Relaxed structures: BiSbTe3

In BiSbTe3, every Te atom was replaced by S or Se. Each began in the structure of BiSbTe3, and the atoms and the lattice relaxed within its symmetry.

BiSbTe3 (C2/m), unstable to distortion according to a learned potential, relaxed in PBE+D3(BJ) (Quantum ESPRESSO):
{"group": "C2/m", "cell": {"a": 15.301, "b": 4.272, "c": 9.7, "beta": 94.31}, "sites": [["Bi", "4i", 0.2255, 0, 0.2004], ["Sb", "4i", 0.0231, 0, 0.7876], ["Te", "4i", 0.0711, 0.5, 0.3715], ["Te", "4i", 0.1315, 0.5, 0.9917], ["Te", "4i", 0.1715, 0, 0.6211]]}

BiSbS3 (C2/m), relaxed in PBE+D3(BJ) (Quantum ESPRESSO):
{"group": "C2/m", "cell": {"a": 14.224, "b": 3.843, "c": 8.796, "beta": 93.6}, "sites": [["Bi", "4i", 0.2265, 0, 0.2076], ["S", "4i", 0.0588, 0.5, 0.3509], ["S", "4i", 0.1438, 0.5, 0.9916], ["S", "4i", 0.1666, 0, 0.6339], ["Sb", "4i", 0.0267, 0, 0.7954]]}

BiSbSe3 (C2/m), relaxed in PBE+D3(BJ) (Quantum ESPRESSO):
{"group": "C2/m", "cell": {"a": 14.577, "b": 3.995, "c": 9.158, "beta": 93.7}, "sites": [["Bi", "4i", 0.2271, 0, 0.2052], ["Sb", "4i", 0.0247, 0, 0.7914], ["Se", "4i", 0.0648, 0.5, 0.3616], ["Se", "4i", 0.1375, 0.5, 0.9927], ["Se", "4i", 0.1681, 0, 0.6257]]}
